Computed properties of Ti4MoS5Se5 (P3m1)

This crystal was derived from Hf4ZrS5Se5 (P3m1; itself made from HfSe2 by substitution) by replacing Hf by Ti, then replacing Zr by Mo.

We optimised the atoms and lattice with plane-wave r2SCAN+rVV10 in our DFT code, keeping the symmetry. We then ran the hybrid HSE06 (our DFT code) on the result. For comparison we relaxed it with rVV10 (our DFT code).

Computing times, on virtual CPUs of a shared AMD EPYC server
Method | k-points | One run
r2SCAN+rVV10 (our DFT code) | 11×11×1 | 93 s on 1 CPU
rVV10 (our DFT code) | 11×11×1 | 41 s on 1 CPU
r2SCAN (our DFT code) | 11×11×1 | 53 s on 2 CPUs
MN15-L (VASP) | 11×11×1 | not given
HSE06 (our DFT code) | 10×10×1 | 70 s on 8 CPUs
One run is the wall time to compute the 15-atom cell from scratch, at fixed geometry with those k-points, plus any analysis of its bands, orbitals and charges, which differs between methods.

A machine-learned potential finds that this structure, once disturbed, distorts and gains at least 24 meV per atom. The formation energy's elemental references include the S8 molecule. HSE06 tends to make a metal's bands too wide and its moments too large, so a GGA is often nearer to measurement. The density of states is a broadened average over interpolated bands, and can be 20% or more from the value at the Fermi level itself.

The crystal is trigonal (P3m1). Its primitive cell in fractional coordinates:
a, b, c = 3.433, 3.433, 29.777 Å; α, β, γ = 90°, 90°, 120°
S 0.3333 0.6667 0.0507
S 0.6667 0.3333 0.3566
S 0.6667 0.3333 0.545
S 0.3333 0.6667 0.4506
S 0.6667 0.3333 0.7466
Se 0.6667 0.3333 0.1513
Se 0.3333 0.6667 0.2565
Se 0.3333 0.6667 0.6476
Se 0.6667 0.3333 0.9512
Se 0.3333 0.6667 0.8462
Mo 0 0 0.5925
Ti 0 0 0.0052
Ti 0 0 0.2039
Ti 0 0 0.4035
Ti 0 0 0.7924

At 0 K, r2SCAN+rVV10 finds no imaginary vibration at the zone centre.

Property | Method and value
Formation energy (eV/atom) | r2SCAN+rVV10 gives −1.279, rVV10 gives −1.112
Volume per atom (Å³) | r2SCAN+rVV10 gives 20.26, rVV10 gives 20.71
Bulk modulus (GPa) | rVV10 gives 42
Density of states within 0.4 eV of E_F (states/eV per atom) | r2SCAN+rVV10 gives 0.34, HSE06 gives 0.22, rVV10 gives 0.43

It has no band gap in r2SCAN+rVV10. It has none in HSE06 either.